Relaxed structures: Pt4NiAl2Co3

In Pt4NiAl2Co3, every Co atom was replaced by Si, Ge or Ru. Each began in the structure of Pt4NiAl2Co3, and the atoms and the lattice relaxed within its symmetry.

Pt4NiAl2Co3 (Amm2), spin-polarized, relaxed in PBEsol:
{"group": "Amm2", "cell": {"a": 3.642, "b": 3.763, "c": 18.792}, "sites": [["Al", "2a", 0, 0, 0.5005], ["Al", "2a", 0, 0, 0.6977], ["Co", "2a", 0, 0, 0.0944], ["Co", "2a", 0, 0, 0.3079], ["Co", "2a", 0, 0, 0.899], ["Ni", "2b", 0.5, 0, 0.9999], ["Pt", "2b", 0.5, 0, 0.1988], ["Pt", "2b", 0.5, 0, 0.405], ["Pt", "2b", 0.5, 0, 0.5948], ["Pt", "2b", 0.5, 0, 0.8021]]}

Pt4NiAl2Ru3 (Amm2), held on the lattice of Pt4NiAl2Co3, relaxed in PBEsol:
{"group": "Amm2", "cell": {"a": 3.642, "b": 3.763, "c": 18.792}, "sites": [["Al", "2a", 0, 0, 0.5021], ["Al", "2a", 0, 0, 0.6958], ["Ni", "2b", 0.5, 0, 0.9998], ["Pt", "2b", 0.5, 0, 0.1988], ["Pt", "2b", 0.5, 0, 0.4079], ["Pt", "2b", 0.5, 0, 0.5959], ["Pt", "2b", 0.5, 0, 0.7987], ["Ru", "2a", 0, 0, 0.0941], ["Ru", "2a", 0, 0, 0.3064], ["Ru", "2a", 0, 0, 0.9005]]}
